Relaxed structures: RuGe

Biaxial strain was applied to RuGe in the (111) plane. Positive strain is tensile. The atoms and the rest of the lattice relaxed, so that the only stress is the imposed one.

RuGe (P213), +0.75% biaxial strain in the (111) plane, relaxed in r2SCAN:
{"group": "R3", "cell": {"a": 6.916, "c": 8.37}, "sites": [["Ge", "3a", 0, 0, 0.3355], ["Ge", "9b", 0.1093, 0.7193, 0.5543], ["Ru", "3a", 0, 0, 0.6271], ["Ru", "9b", 0.0015, 0.2507, 0.1248]]}

RuGe (P213), +0.75% biaxial strain in the (111) plane, relaxed in PBEsol:
{"group": "R3", "cell": {"a": 6.881, "c": 8.326}, "sites": [["Ge", "3a", 0, 0, 0.3367], ["Ge", "9b", 0.1086, 0.7178, 0.554], ["Ru", "3a", 0, 0, 0.6296], ["Ru", "9b", 0.0049, 0.2524, 0.124]]}

RuGe (P213), +0.75% biaxial strain in the (111) plane, relaxed in HSE06:
{"group": "R3", "cell": {"a": 6.879, "c": 8.328}, "sites": [["Ge", "3a", 0, 0, 0.336], ["Ge", "9b", 0.1091, 0.7186, 0.5542], ["Ru", "3a", 0, 0, 0.6278], ["Ru", "9b", 0.0025, 0.2511, 0.1245]]}

RuGe (P213), +1.5% biaxial strain in the (111) plane, relaxed in r2SCAN:
{"group": "R3", "cell": {"a": 6.968, "c": 8.336}, "sites": [["Ge", "3a", 0, 0, 0.335], ["Ge", "9b", 0.1094, 0.72, 0.554], ["Ru", "3a", 0, 0, 0.6269], ["Ru", "9b", 0.0834, 0.4167, 0.792]]}

RuGe (P213), +1.5% biaxial strain in the (111) plane, relaxed in PBEsol:
{"group": "R3", "cell": {"a": 6.932, "c": 8.288}, "sites": [["Ge", "3a", 0, 0, 0.3361], ["Ge", "9b", 0.1086, 0.7184, 0.5536], ["Ru", "3a", 0, 0, 0.6295], ["Ru", "9b", 0.0034, 0.2517, 0.1245]]}

RuGe (P213), +1.5% biaxial strain in the (111) plane, relaxed in HSE06:
{"group": "R3", "cell": {"a": 6.931, "c": 8.295}, "sites": [["Ge", "3a", 0, 0, 0.3355], ["Ge", "9b", 0.1092, 0.7193, 0.5539], ["Ru", "3a", 0, 0, 0.6277], ["Ru", "9b", 0.0011, 0.2503, 0.125]]}

RuGe (P213), +2.25% biaxial strain in the (111) plane, relaxed in r2SCAN:
{"group": "R3", "cell": {"a": 7.019, "c": 8.304}, "sites": [["Ge", "3a", 0, 0, 0.3344], ["Ge", "9b", 0.1096, 0.7208, 0.5537], ["Ru", "3a", 0, 0, 0.6268], ["Ru", "9b", 0.0842, 0.4159, 0.7925]]}

RuGe (P213), +2.25% biaxial strain in the (111) plane, relaxed in PBEsol:
{"group": "R3", "cell": {"a": 6.984, "c": 8.253}, "sites": [["Ge", "3a", 0, 0, 0.3356], ["Ge", "9b", 0.1088, 0.7191, 0.5533], ["Ru", "3a", 0, 0, 0.6295], ["Ru", "9b", 0.002, 0.251, 0.125]]}

RuGe (P213), +2.25% biaxial strain in the (111) plane, relaxed in HSE06:
{"group": "R3", "cell": {"a": 6.982, "c": 8.264}, "sites": [["Ge", "3a", 0, 0, 0.335], ["Ge", "9b", 0.1094, 0.7199, 0.5536], ["Ru", "3a", 0, 0, 0.6277], ["Ru", "9b", 0.0839, 0.4169, 0.7922]]}

RuGe (P213), +2.25% biaxial strain in the (111) plane, other dimensions held, relaxed in r2SCAN:
{"group": "R3", "cell": {"a": 7.019, "c": 8.408}, "sites": [["Ge", "3a", 0, 0, 0.334], ["Ge", "9b", 0.1102, 0.7214, 0.5544], ["Ru", "3a", 0, 0, 0.6246], ["Ru", "9b", 0.0849, 0.4151, 0.7928]]}

RuGe (P213), +2.25% biaxial strain in the (111) plane, other dimensions held, relaxed in PBEsol:
{"group": "R3", "cell": {"a": 6.984, "c": 8.365}, "sites": [["Ge", "3a", 0, 0, 0.3351], ["Ge", "9b", 0.1094, 0.7197, 0.554], ["Ru", "3a", 0, 0, 0.6272], ["Ru", "9b", 0.0005, 0.2503, 0.1252]]}

RuGe (P213), +2.25% biaxial strain in the (111) plane, other dimensions held, relaxed in HSE06:
{"group": "R3", "cell": {"a": 6.982, "c": 8.363}, "sites": [["Ge", "3a", 0, 0, 0.3346], ["Ge", "9b", 0.1098, 0.7204, 0.5542], ["Ru", "3a", 0, 0, 0.6256], ["Ru", "9b", 0.0843, 0.416, 0.7924]]}
